Relaxed structures: AuGa2

Films of AuGa2 with (111) faces were cut to different thicknesses. Each has the bulk's composition, and bare surfaces. The in-plane lattice was held at the bulk's, and all atoms relaxed.

The (111) surface of AuGa2 (Fm-3m), 3.6 Å film, relaxed in PBE (GPAW):
3
Lattice="4.3906 0 0 -2.1953 3.8023 0 0 0 14.791" pbc="T T F"
Ga 0 0 6.777
Au 2.195 1.267 7.396
Ga 0 2.535 8.014

The (111) surface of AuGa2 (Fm-3m), 7.2 Å film, relaxed in PBE (GPAW):
6
Lattice="4.3906 0 0 -2.1953 3.8023 0 0 0 18.373" pbc="T T F"
Ga 0 0 6.565
Au 2.195 1.267 7.37
Ga 0 2.535 8.289
Ga 2.195 1.267 10.084
Au 0 2.535 11.003
Ga 0 0 11.808

The (111) surface of AuGa2 (Fm-3m), 10.7 Å film, relaxed in PBE (GPAW):
9
Lattice="4.3906 0 0 -2.1953 3.8023 0 0 0 21.9551" pbc="T T F"
Ga 0 0 6.495
Au 2.195 1.267 7.34
Ga 0 2.535 8.253
Ga 2.195 1.267 10.046
Au 0 2.535 10.978
Ga 0 0 11.909
Ga 0 2.535 13.702
Au 0 0 14.615
Ga 2.195 1.267 15.46

The (111) surface of AuGa2 (Fm-3m), 14.3 Å film, relaxed in PBE (GPAW):
12
Lattice="4.3906 0 0 -2.1953 3.8023 0 0 0 25.5371" pbc="T T F"
Ga 0 0 6.564
Au 2.195 1.267 7.365
Ga 0 2.535 8.25
Ga 2.195 1.267 10.066
Au 0 2.535 10.97
Ga 0 0 11.864
Ga 0 2.535 13.673
Au 0 0 14.567
Ga 2.195 1.267 15.471
Ga 0 0 17.287
Au 2.195 1.267 18.172
Ga 0 2.535 18.973
